Computed properties of Sc2VAsO8 (I-4)

This crystal was built from YVO4 (I41/a) by replacing 50% of the V by As in an ordered pattern, then replacing Y by Sc.

Method
Structure relaxed by r2SCAN in the program VASP. Also run on that structure: the hybrid HSE06 (VASP). Relaxed separately: PBEsol (VASP).

Computing times, on virtual CPUs of a shared Intel Xeon server
Method | k-points | One run
r2SCAN (VASP) | 5×5×5 | 3.4 min on 1 CPU
PBEsol (VASP) | 5×5×5 | 2.2 min on 1 CPU
TASK (VASP) | 5×5×5 | 5.2 min on 1 CPU
HSE06 (VASP) | 3×3×3 | 2.7 min on 12 CPUs
HSE06+BSE (VASP) | 5×5×5 | 13 min on 16 CPUs
One run is the wall time to compute the 12-atom cell from scratch, at fixed geometry with those k-points, plus any analysis of its bands, orbitals and charges, which differs between methods. The time of a method with +BSE in its name includes its semilocal bands and screening, but not the run whose gap it borrows.

Optical values are for the mean permittivity over polarisations, from direct transitions, broadened by 0.1 eV or more, and lack excitons, local fields and phonons. They have a k-mesh of their own (8×8×8), which can leave them a few per cent off. For HSE06 they come from the transitions of r2SCAN, all moved by the difference between the direct gaps, which can jump by a few tenths of an eV where that gap changes its k-point or its bands. The onset of absorption is not the band gap. In tests on known crystals, it was typically 23% too low in PBEsol and 8% too low in r2SCAN, but 9% too high with the hybrid HSE06. In tests on transparent crystals, the index at 589 nm was typically 11% too high in PBEsol and 6% too high in r2SCAN, and 3 or 4% off with the hybrid HSE06.

Properties
Band gap (eV): r2SCAN gives 2.87, HSE06 gives 4.12, PBEsol gives 2.49
Formation energy (eV/atom): r2SCAN gives −2.829, PBEsol gives −2.650
Volume per atom (Å³): r2SCAN gives 10.43, PBEsol gives 10.30
Onset of strong absorption (10 per μm), in eV: r2SCAN gives 3.21, HSE06 gives 4.38, PBEsol gives 2.84
Reflectance at 589 nm (%): r2SCAN gives 17.2, HSE06 gives 14.2, PBEsol gives 20.6
Refractive index at 589 nm: r2SCAN gives 2.42, HSE06 gives 2.21, PBEsol gives 2.66

In r2SCAN the gap is indirect; the valence edge is mainly O p; the conduction edge is mainly V d. Excitons were added by the Bethe-Salpeter equation (HSE06+BSE, in VASP), on r2SCAN bands moved rigidly to the gap of HSE06. In tests, such excitons' binding energies lay 10 to 90% above those of published calculations. The ions are held still. In a polar crystal their screening weakens the real binding, at times severalfold if it is well under 1 eV. The equation's k-mesh and limited bands can put its refractive index 5% off, or 10% near the absorption edge. HSE06's gap is often 1 to 3 eV too narrow in a wide-gap crystal, and about 1 eV in a thin film, which puts the excitons too low by as much, and an index up to 15% too high. In HSE06+BSE, the lowest direct exciton's binding energy is 1.11 eV, the lowest bright exciton's energy is 3.49 eV and the mean refractive index at 589 nm is 2.26. The binding energy counts from the smallest direct gap, and that exciton is dark or weak.

Stability
At 0 K, the machine-learned potential CHGNet 0.3.0 finds no imaginary vibration in a supercell of 48 atoms.

Structure
The crystal is tetragonal (I-4). Its primitive cell in extended XYZ format, in Å:
12
Lattice="0 -4.8436 0 -4.8436 0 0 2.4218 -2.4218 -5.3328" pbc="T T T"
O -1.638 -1.135 -0.865
O -0.799 -3.653 -1.793
O -1.231 -1.623 -3.54
O 1.287 -5.627 -4.468
O -3.205 -3.709 -0.865
O 0.799 -1.191 -1.793
O 1.231 -3.221 -3.54
O -1.287 -4.06 -4.468
As 0 -2.422 -2.666
V -2.422 -2.422 0
Sc -2.422 -4.844 -2.666
Sc 0 0 0